Relaxed structures: SnSe

In SnSe, one Se atom in 16 was replaced by P, As or Br. All runs used one cell of 32 atoms, in which the atoms and the lattice relaxed.

P substituting for Se in SnSe (Fm-3m), 1 in 16, relaxed in r2SCAN (our DFT code):
{"group": "Im-3m", "cell": {"a": 11.979}, "sites": [["P", "2a", 0, 0, 0], ["Se", "6b", 0, 0, 0.5], ["Se", "24h", 0, 0.2499, 0.2499], ["Sn", "8c", 0.25, 0.25, 0.25], ["Sn", "12d", 0, 0.25, 0.5], ["Sn", "12e", 0, 0, 0.2388]]}

P substituting for Se in SnSe (Fm-3m), 1 in 16, relaxed in PBEsol (our DFT code):
{"group": "Im-3m", "cell": {"a": 11.847}, "sites": [["P", "2a", 0, 0, 0], ["Se", "6b", 0, 0, 0.5], ["Se", "24h", 0, 0.2499, 0.2499], ["Sn", "8c", 0.25, 0.25, 0.25], ["Sn", "12d", 0, 0.25, 0.5], ["Sn", "12e", 0, 0, 0.2393]]}

P substituting for Se in SnSe (Fm-3m), 1 in 16, relaxed in r2SCAN+rVV10 (our DFT code):
{"group": "Im-3m", "cell": {"a": 11.913}, "sites": [["P", "2a", 0, 0, 0], ["Se", "6b", 0, 0, 0.5], ["Se", "24h", 0, 0.2499, 0.2499], ["Sn", "8c", 0.25, 0.25, 0.25], ["Sn", "12d", 0, 0.25, 0.5], ["Sn", "12e", 0, 0, 0.2391]]}

P substituting for Se in SnSe (Fm-3m), 1 in 16, relaxed in LDA (CP2K):
{"group": "Im-3m", "cell": {"a": 11.745}, "sites": [["P", "2a", 0, 0, 0], ["Se", "6b", 0, 0, 0.5], ["Se", "24h", 0, 0.25, 0.25], ["Sn", "8c", 0.25, 0.25, 0.25], ["Sn", "12d", 0, 0.25, 0.5], ["Sn", "12e", 0, 0, 0.2396]]}

As substituting for Se in SnSe (Fm-3m), 1 in 16, relaxed in r2SCAN (our DFT code):
{"group": "Im-3m", "cell": {"a": 12.001}, "sites": [["As", "2a", 0, 0, 0], ["Se", "6b", 0, 0, 0.5], ["Se", "24h", 0, 0.2501, 0.2501], ["Sn", "8c", 0.25, 0.25, 0.25], ["Sn", "12d", 0, 0.25, 0.5], ["Sn", "12e", 0, 0, 0.2431]]}

As substituting for Se in SnSe (Fm-3m), 1 in 16, relaxed in PBEsol (our DFT code):
{"group": "Im-3m", "cell": {"a": 11.87}, "sites": [["As", "2a", 0, 0, 0], ["Se", "6b", 0, 0, 0.5], ["Se", "24h", 0, 0.2502, 0.2502], ["Sn", "8c", 0.25, 0.25, 0.25], ["Sn", "12d", 0, 0.25, 0.5], ["Sn", "12e", 0, 0, 0.2438]]}

As substituting for Se in SnSe (Fm-3m), 1 in 16, relaxed in r2SCAN+rVV10 (our DFT code):
{"group": "Im-3m", "cell": {"a": 11.935}, "sites": [["As", "2a", 0, 0, 0], ["Se", "6b", 0, 0, 0.5], ["Se", "24h", 0, 0.2502, 0.2502], ["Sn", "8c", 0.25, 0.25, 0.25], ["Sn", "12d", 0, 0.25, 0.5], ["Sn", "12e", 0, 0, 0.2433]]}

As substituting for Se in SnSe (Fm-3m), 1 in 16, relaxed in LDA (CP2K):
{"group": "Im-3m", "cell": {"a": 11.768}, "sites": [["As", "2a", 0, 0, 0], ["Se", "6b", 0, 0, 0.5], ["Se", "24h", 0, 0.2503, 0.2503], ["Sn", "8c", 0.25, 0.25, 0.25], ["Sn", "12d", 0, 0.25, 0.5], ["Sn", "12e", 0, 0, 0.2438]]}

Br substituting for Se in SnSe (Fm-3m), 1 in 16, relaxed in r2SCAN (our DFT code) (doubtful: the cells may differ in a second way, such as a distortion that only some of them made, so their differences needn't come from the stated change):
32
Lattice="0.1217 -9.9924 3.5476 -8.7969 5.1308 3.6281 0.1217 0.0139 -10.6034" pbc="T T T"
Se -2.072 -1.014 -8.845
Sn -2.033 1.244 -7.137
Sn -1.911 -6.331 -7.008
Sn -6.379 1.23 -6.977
Se -4.098 -7.43 -5.222
Se -0.038 -7.367 -5.177
Se -8.569 0.16 -5.175
Se -2.057 -3.717 -5.056
Se -4.502 0.203 -5.142
Se -6.541 3.844 -5.003
Sn -6.484 -1.126 -3.658
Sn -1.928 -1.312 -3.566
Sn -4.046 -5.06 -3.545
Sn 0.019 -5.053 -3.541
Sn -4.474 2.515 -3.494
Sn -8.535 2.575 -3.447
Se -2.057 -6.037 -1.775
Br -4.225 -2.435 -1.689
Se -6.536 1.534 -1.731
Se -0.154 -2.378 -1.649
Se -2.194 1.284 -1.512
Sn -1.928 -3.83 -0.005
Sn -0.129 -0.047 -0.001
Sn -6.501 3.794 -0.019
Sn -6.484 -3.855 0.201
Sn -4.175 0.173 0.155
Se -8.569 -4.857 1.919
Se -4.502 -4.811 1.949
Se -6.536 -1.151 2.066
Sn -4.474 -2.486 3.579
Sn -8.535 -2.422 3.62
Se -6.541 -3.466 5.335

Br substituting for Se in SnSe (Fm-3m), 1 in 16, relaxed in r2SCAN+rVV10 (our DFT code) (doubtful: the cells may differ in a second way, such as a distortion that only some of them made, so their differences needn't come from the stated change):
32
Lattice="0.0469 -9.8415 3.472 -8.6 4.9793 3.5209 0.0469 -0.0071 -10.436" pbc="T T T"
Se 0.061 -4.915 -8.658
Se -2.122 -1.123 -8.681
Sn -2.061 1.205 -6.981
Sn -2.014 -6.217 -6.93
Sn -6.337 1.192 -6.908
Se -4.215 -7.351 -5.166
Se -0.051 -7.332 -5.152
Se -6.402 -3.558 -5.191
Se -2.117 -3.678 -5.085
Se -4.377 0.082 -5.13
Se -6.449 3.732 -5.054
Sn -6.442 -1.171 -3.582
Sn -4.132 -5.004 -3.506
Sn 0.011 -4.982 -3.491
Sn -1.972 -1.263 -3.512
Sn -4.327 2.431 -3.462
Sn -8.473 2.488 -3.421
Se 0.061 -9.832 -1.705
Se -2.117 -6.05 -1.73
Br -4.268 -2.419 -1.679
Se -0.09 -2.407 -1.67
Se -6.446 1.366 -1.704
Se -2.169 1.252 -1.594
Sn -1.972 -3.762 0.022
Sn -0.045 -0.048 -0.002
Sn -6.384 3.696 -0.002
Sn -6.442 -3.797 0.133
Sn -4.182 0.133 0.126
Se -4.377 -4.839 1.83
Se -6.446 -1.181 1.898
Sn -4.327 -2.483 3.488
Sn -8.473 -2.426 3.529
